Cubic NiCuIn from first principles

This crystal was modelled from NiAuIn (F-43m) by replacing Au by Cu.

How was it computed?
r2SCAN: meta-GGA DFT (our DFT code), gave the structure
HSE06: hybrid DFT (our DFT code), relaxed for itself

Computing times, on virtual CPUs of a shared AMD EPYC server
Method | k-points | One run
r2SCAN (our DFT code) | 11×11×11 | 28 s on 1 CPU
TM (VASP) | 11×11×11 | not given
MS2 (GPAW) | 11×11×11 | not given
HSE06 (our DFT code) | 9×9×9 | 28 s on 4 CPUs
PBEsol+DMFT (w2dynamics) | 18×18×18 | not given
One run is the wall time to compute the 3-atom cell from scratch, at fixed geometry with those k-points, plus any analysis of its bands, orbitals and charges, which differs between methods. DMFT's k-points and times are for primitive cells, which can have fewer atoms, and one run covers its bands and all the iterations of its loop.

The properties listed below are for a state with no moment on Ni. The plasma energy is the unscreened one, from the bands' slopes on the Fermi surface, which was sampled on a fine grid of its own, and not on the k-mesh. It is not the plasmon's energy, which is shifted by transitions between bands. Among metals that have been measured, Drude fits to optical data mostly come within 10% of such values for simple and noble metals. They are up to about 40% lower for transition metals and their compounds, and lower still for strongly correlated ones. The resistivity is only the part that phonons cause in a perfect, ordered crystal, by the Boltzmann equation with harmonic phonons and no thermal expansion. In tests, half of 74 compounds measured 1.1 to 2 times r2SCAN's value, or 1.2 to 2.1 times PBEsol's, in part from their defects. A quarter measured more, carbides often several times as much, and a few about a third less than was computed. HSE06 tends to make a metal's bands too wide and its moments too large, so a GGA is often nearer to measurement.

What does the calculation predict?
Property | Method and value
Formation energy (eV/atom) | r2SCAN gives 0.131, HSE06 gives 0.107
Volume per atom (Å³) | r2SCAN gives 16.29, HSE06 gives 16.64
Resistivity from phonons at 300 K (mean over directions), in μΩ cm | r2SCAN gives 8.59
Drude plasma energy (mean over directions), in eV | r2SCAN gives 7.12

It has no band gap in r2SCAN, and the states at the Fermi level are mainly Ni d and In p. It has none in HSE06 either. Dynamical mean-field theory (PBEsol+DMFT in w2dynamics; U = 8.5 eV and J = 0.93 eV on Ni d) describes the paramagnet at 600 K. Such results depend on U and J. The paramagnet is a Fermi liquid. It has a mass enhancement of 1.2 and no large unscreened d moment.

What has been measured?
A sample of this composition has been made, with a cell that fits P63/mmc (Kalyana Raman et al., 1964).

What is known of its stability?
At 0 K, r2SCAN finds no imaginary vibration in a supercell of 192 atoms. In r2SCAN it is unstable against its elements.

Where are the atoms?
Cubic, F-43m (No. 216), with a = 5.803 Å
Ni 4a (0, 0, 0)
In 4d (1/4, 1/4, 3/4)
Cu 4c (1/4, 1/4, 1/4)